Relaxed structures: TaW

The outermost plane of Ta on both faces of a (100) film of TaW was replaced by Ti, Nb or Mo. The film has 12 atoms in its cell. They relaxed, at the in-plane lattice that an earlier step gave it.

A (100) film of TaW, about 10 Å thick, relaxed in PBEsol (GPAW):
12
Lattice="4.5078 0 0 0 4.5728 0 0 0 21.0144" pbc="T T F"
Ta 0 2.286 6.556
W 2.254 0 6.733
Ta 0 0 8.089
W 2.254 2.286 8.064
W 2.254 0 9.709
Ta 0 2.286 9.667
Ta 0 0 11.347
W 2.254 2.286 11.306
Ta 0 2.286 12.925
W 2.254 0 12.951
W 2.254 2.286 14.281
Ta 0 0 14.459

A (100) film of TaW, about 10 Å thick, with Ti for the outermost Ta, relaxed in PBEsol (GPAW):
12
Lattice="4.5078 0 0 0 4.5728 0 0 0 20.8955" pbc="T T F"
Ti 0 2.286 6.514
W 2.254 0 6.687
Ta 0 0 8.029
W 2.254 2.286 8.017
Ta 0 2.286 9.616
W 2.254 0 9.658
W 2.254 2.286 11.238
Ta 0 0 11.28
W 2.254 0 12.879
Ta 0 2.286 12.867
W 2.254 2.286 14.208
Ti 0 0 14.381

A (100) film of TaW, about 10 Å thick, with Nb for the outermost Ta, relaxed in PBEsol (GPAW):
12
Lattice="4.5078 0 0 0 4.5728 0 0 0 20.8955" pbc="T T F"
Nb 0 2.286 6.478
W 2.254 0 6.68
Ta 0 0 8.029
W 2.254 2.286 8.009
W 2.254 0 9.648
Ta 0 2.286 9.613
W 2.254 2.286 11.247
Ta 0 0 11.282
W 2.254 0 12.887
Ta 0 2.286 12.866
W 2.254 2.286 14.216
Nb 0 0 14.418

A (100) film of TaW, about 10 Å thick, with Mo for the outermost Ta, relaxed in PBEsol (GPAW):
12
Lattice="4.5078 0 0 0 4.5728 0 0 0 20.8955" pbc="T T F"
Mo 0 2.286 6.642
W 2.254 0 6.658
Ta 0 0 8.022
W 2.254 2.286 8.009
Ta 0 2.286 9.642
W 2.254 0 9.658
W 2.254 2.286 11.237
Ta 0 0 11.253
W 2.254 0 12.886
Ta 0 2.286 12.874
W 2.254 2.286 14.238
Mo 0 0 14.253
